Relaxed structures: CsInVCl6

One point defect at a time was put into CsInVCl6: Cl vacancy; V-on-Cl antisite; V interstitial. The perfect cell has 27 atoms. Its lattice was held, and the atoms relaxed.

CsInVCl6 (P312), spin-polarized, not the ground state, relaxed in PBEsol (our DFT code):
{"group": "P312", "cell": {"a": 6.501, "c": 7.691}, "sites": [["Cl", "6l", 0.3761, 0.0151, 0.3186], ["Cs", "1a", 0, 0, 0], ["In", "1d", "1/3", "2/3", 0.5], ["V", "1f", "2/3", "1/3", 0.5]]}

CsInVCl6 (P312), spin-polarized, not the ground state, relaxed in WC (SIESTA):
{"group": "P312", "cell": {"a": 6.49, "c": 7.571}, "sites": [["Cl", "6l", 0.0171, 0.3777, 0.6871], ["Cs", "1a", 0, 0, 0], ["In", "1f", "2/3", "1/3", 0.5], ["V", "1d", "1/3", "2/3", 0.5]]}

A neutral Cl vacancy in CsInVCl6 (P312), 27-atom cell, spin-polarized, not the ground state, relaxed in r2SCAN (our DFT code):
26
Lattice="3.2627 5.6512 -7.8942 3.2627 -5.6512 -7.8942 -6.5254 0 -7.8942" pbc="T T T"
Cl -2.139 3.617 -18.464
Cl -1.983 -3.667 -18.363
Cl 4.016 0.265 -17.596
Cs -0.077 -0.105 -15.725
Cl -1.376 2.271 -13.475
Cl 2.305 3.498 -13.525
Cl -3.996 -0.039 -13.373
Cl -1.132 -2.544 -13.223
Cl 2.32 -0.051 -13.247
Cl 5.35 1.884 -13.218
Cl 1.983 -3.855 -12.96
V -3.211 1.903 -11.958
V 3.198 1.914 -11.969
In 0.022 4.275 -12.01
In -3.249 -1.955 -11.882
In 3.229 -1.926 -11.793
V 0.008 -3.887 -11.458
Cl 1.195 2.282 -10.66
Cl -2.266 0.021 -10.6
Cl -2.245 3.561 -10.532
Cl 4.037 0.083 -10.443
Cl -2.111 -3.589 -10.276
Cl 1.159 -2.063 -10.324
Cs 0.109 0.319 -7.968
Cs -6.242 -0.113 -7.788
Cl 1.955 3.468 -5.452

A neutral Cl vacancy in CsInVCl6 (P312), 27-atom cell, spin-polarized, not the ground state, relaxed in PBEsol (our DFT code):
26
Lattice="3.2504 5.6299 -7.6905 3.2504 -5.6299 -7.6905 -6.5008 0 -7.6905" pbc="T T T"
Cl -2.157 3.561 -17.963
Cl 4.064 0.322 -17.135
Cs -0.112 -0.112 -15.305
Cl -1.394 2.241 -13.122
Cl -3.973 0.007 -13.03
Cl -1.123 -2.657 -12.927
Cl 2.334 0.021 -12.93
Cl 5.273 1.862 -12.88
Cl 1.958 -3.864 -12.631
In 0.004 4.334 -11.728
In -3.231 -1.965 -11.568
V -3.21 1.882 -11.642
V 3.183 1.916 -11.65
In 3.216 -1.908 -11.498
V 0.022 -3.892 -11.183
Cl 1.202 2.295 -10.387
Cl -2.263 0.06 -10.321
Cl -5.188 1.962 -10.193
Cl -2.261 3.518 -10.235
Cl 1.096 -2.072 -10.081
Cl 3.961 0.135 -10.139
Cl -2.039 -3.61 -9.993
Cs 0.124 0.31 -7.778
Cs -6.211 -0.101 -7.574
Cl -0.918 -2.133 -5.485
Cl 1.996 3.434 -5.312

A neutral Cl vacancy in CsInVCl6 (P312), 27-atom cell, spin-polarized, not the ground state, relaxed in WC (SIESTA):
26
Lattice="3.2451 5.6207 -7.5709 3.2451 -5.6207 -7.5709 -6.4903 0 -7.5709" pbc="T T T"
Cl 3.969 0.288 -16.695
Cs -0.216 -0.145 -15.014
Cl -1.377 2.363 -12.998
Cl -3.852 0.024 -12.937
Cl 2.338 0.013 -12.798
Cl 5.239 1.877 -12.761
Cl -1.095 -2.775 -12.743
Cl 1.968 -3.951 -12.355
V -3.17 1.9 -11.494
V 3.156 1.928 -11.521
In 0.015 4.37 -11.529
In -3.209 -1.969 -11.403
In 3.205 -1.91 -11.305
V 0.018 -3.932 -10.917
Cl -2.188 0.085 -10.186
Cl 1.179 2.283 -10.232
Cl 4.29 3.611 -10.164
Cl -2.253 3.54 -10.057
Cl 3.946 0.179 -9.973
Cl -5.13 1.935 -10.015
Cl 1.095 -2.093 -9.833
Cl -2.05 -3.577 -9.738
Cs 0.136 0.363 -7.633
Cs -6.151 -0.128 -7.438
Cl -0.979 -2.135 -5.491
Cl 1.969 3.393 -5.303

A neutral V interstitial in CsInVCl6 (P312), 27-atom cell, spin-polarized, not the ground state, relaxed in r2SCAN (our DFT code):
{"group": "R3", "cell": {"a": 11.302, "c": 23.683}, "sites": [["Cl", "9b", 0.0635, 0.1946, 0.5266], ["Cl", "9b", 0.0663, 0.8718, 0.9009], ["Cl", "9b", 0.0938, 0.8985, 0.2678], ["Cl", "9b", 0.1948, 0.1246, 0.7678], ["Cl", "9b", 0.1954, 0.1074, 0.3971], ["Cl", "9b", 0.1959, 0.0733, 0.1391], ["Cs", "9b", 0.0852, 0.3341, 0.6671], ["In", "9b", 0.0012, 0.6704, 0.5008], ["V", "3a", 0, 0, 0.201], ["V", "3a", 0, 0, 0.3325], ["V", "3a", 0, 0, 0.4643], ["V", "3a", 0, 0, 0.8343]]}

A neutral V interstitial in CsInVCl6 (P312), 27-atom cell, spin-polarized, not the ground state, relaxed in PBEsol (our DFT code):
{"group": "R3", "cell": {"a": 11.26, "c": 23.072}, "sites": [["Cl", "9b", 0.0348, 0.1825, 0.5232], ["Cl", "9b", 0.0851, 0.8929, 0.8972], ["Cl", "9b", 0.0926, 0.9015, 0.2679], ["Cl", "9b", 0.188, 0.0526, 0.1409], ["Cl", "9b", 0.1907, 0.1089, 0.3959], ["Cl", "9b", 0.1923, 0.1058, 0.7727], ["Cs", "9b", 0.0838, 0.3335, 0.6674], ["In", "9b", 0.0186, 0.6798, 0.1691], ["V", "3a", 0, 0, 0.1988], ["V", "3a", 0, 0, 0.3318], ["V", "3a", 0, 0, 0.4652], ["V", "3a", 0, 0, 0.8348]]}
